Orthorhombic Mn6CoPtNi4 from first principles

This crystal was modelled from Fe6CoPtNi4 (Amm2; itself made from NiFe by substitution) by replacing Fe by Mn.

The geometry is from PBEsol (420 eV cutoff) under symmetry constraints. Single-point runs followed with the hybrid HSE06. Values from the machine-learned potential PET-OMat-S and r2SCAN follow a separate relaxation.

Computing times, on virtual CPUs of a shared AMD EPYC server
Method | k-points | One run
PBEsol | 11×6×6 | 2.4 min on 2 CPUs
r2SCAN | 11×6×6 | 2.2 min on 2 CPUs
HSE06 | 10×6×6 | 2.5 min on 16 CPUs
PET-OMat-S | n/a | under 1 s on 1 CPU
One run is the wall time to compute the 12-atom cell from scratch, at fixed geometry with those k-points, plus any analysis of its bands, orbitals and charges, which differs between methods.

The cell's proportions changed by 38% as it relaxed. The formation energy's elemental references include antiferromagnetic fcc Mn. HSE06 tends to make a metal's bands too wide and its moments too large, so a GGA is often nearer to measurement. The density of states is a broadened average over interpolated bands, and can be 20% or more from the value at the Fermi level itself. The spins were started parallel, and another order may lie lower.

Orthorhombic, Amm2 (No. 38), with a = 2.914 Å, b = 5.739 Å, c = 17.531 Å
Mn 4d (0, 0.259, 0.2557), 4d (0, 0.248, 0.4160), 4d (0, 0.260, 0.0783)
Co 2b (1/2, 0, 0.3347)
Ni 2b (1/2, 0, 0.8373), 2b (1/2, 0, 0.9989), 2b (1/2, 0, 0.4961), 2b (1/2, 0, 0.6664)
Pt 2b (1/2, 0, 0.1667)

Property | PBEsol | HSE06 | PET-OMat-S | r2SCAN
Formation energy (eV/atom) | 0.013 | n/a | −0.108 | −0.364
Spin moment per atom (μB) | 2.19 | 2.42 | n/a | 2.39
Volume per atom (Å³) | 12.21 | n/a | 12.75 | 12.84
Bulk modulus (GPa) | n/a | n/a | 171 | n/a
Density of states within 0.4 eV of E_F (states/eV per atom) | 0.76 | 0.12 | n/a | 0.33

It has no band gap in PBEsol, and the states at the Fermi level are mainly Mn d and Ni d. It has none in HSE06 either.

At 0 K, PET-OMat-S finds no imaginary vibration in a supercell of 24 atoms.